Relaxed structures: Sr3SnO

In Sr3SnO, a fraction x of the Sr atoms was replaced by Pb. Every composition used one cell of 5 atoms with 3 of these sites, and the atoms and the lattice relaxed.

Sr3SnO (Pm-3m), relaxed in optPBE-vdW (VASP):
{"group": "Pm-3m", "cell": {"a": 5.173}, "sites": [["O", "1b", 0.5, 0.5, 0.5], ["Sn", "1a", 0, 0, 0], ["Sr", "3c", 0, 0.5, 0.5]]}

Sr2PbSnO (P4/mmm), unstable to distortion according to a learned potential, relaxed in PBEsol (VASP):
{"group": "P4/mmm", "cell": {"a": 5.029, "c": 5.07}, "sites": [["O", "1d", 0.5, 0.5, 0.5], ["Pb", "1c", 0.5, 0.5, 0], ["Sn", "1a", 0, 0, 0], ["Sr", "2e", 0, 0.5, 0.5]]}

Sr2PbSnO (P4/mmm), unstable to distortion according to a learned potential, relaxed in optPBE-vdW (VASP):
{"group": "P4/mmm", "cell": {"a": 5.116, "c": 5.175}, "sites": [["O", "1d", 0.5, 0.5, 0.5], ["Pb", "1c", 0.5, 0.5, 0], ["Sn", "1a", 0, 0, 0], ["Sr", "2e", 0, 0.5, 0.5]]}

Sr2PbSnO (P4/mmm), unstable to distortion according to a learned potential, relaxed in HSE06 (VASP):
{"group": "P4/mmm", "cell": {"a": 5.06, "c": 5.144}, "sites": [["O", "1d", 0.5, 0.5, 0.5], ["Pb", "1c", 0.5, 0.5, 0], ["Sn", "1a", 0, 0, 0], ["Sr", "2e", 0, 0.5, 0.5]]}

Sr2PbSnO (P4/mmm), unstable to distortion according to a learned potential, relaxed in LDA (SIESTA):
{"group": "P4/mmm", "cell": {"a": 4.972, "c": 5.014}, "sites": [["O", "1d", 0.5, 0.5, 0.5], ["Pb", "1c", 0.5, 0.5, 0], ["Sn", "1a", 0, 0, 0], ["Sr", "2e", 0, 0.5, 0.5]]}

SrPb2SnO (P4/mmm), unstable to distortion according to a learned potential, relaxed in PBEsol (VASP):
{"group": "P4/mmm", "cell": {"a": 5.053, "c": 4.893}, "sites": [["O", "1d", 0.5, 0.5, 0.5], ["Pb", "2e", 0, 0.5, 0.5], ["Sn", "1a", 0, 0, 0], ["Sr", "1c", 0.5, 0.5, 0]]}

SrPb2SnO (P4/mmm), unstable to distortion according to a learned potential, relaxed in optPBE-vdW (VASP):
{"group": "P4/mmm", "cell": {"a": 5.178, "c": 4.969}, "sites": [["O", "1d", 0.5, 0.5, 0.5], ["Pb", "2e", 0, 0.5, 0.5], ["Sn", "1a", 0, 0, 0], ["Sr", "1c", 0.5, 0.5, 0]]}

SrPb2SnO (P4/mmm), unstable to distortion according to a learned potential, relaxed in LDA (SIESTA):
{"group": "P4/mmm", "cell": {"a": 5.018, "c": 4.843}, "sites": [["O", "1d", 0.5, 0.5, 0.5], ["Pb", "2e", 0, 0.5, 0.5], ["Sn", "1a", 0, 0, 0], ["Sr", "1c", 0.5, 0.5, 0]]}

Pb3SnO (Pm-3m), unstable to distortion according to a learned potential, relaxed in optPBE-vdW (VASP):
{"group": "Pm-3m", "cell": {"a": 5.111}, "sites": [["O", "1b", 0.5, 0.5, 0.5], ["Pb", "3c", 0, 0.5, 0.5], ["Sn", "1a", 0, 0, 0]]}

Pb3SnO (Pm-3m), unstable to distortion according to a learned potential, relaxed in LDA (SIESTA):
{"group": "Pm-3m", "cell": {"a": 4.976}, "sites": [["O", "1b", 0.5, 0.5, 0.5], ["Pb", "3c", 0, 0.5, 0.5], ["Sn", "1a", 0, 0, 0]]}
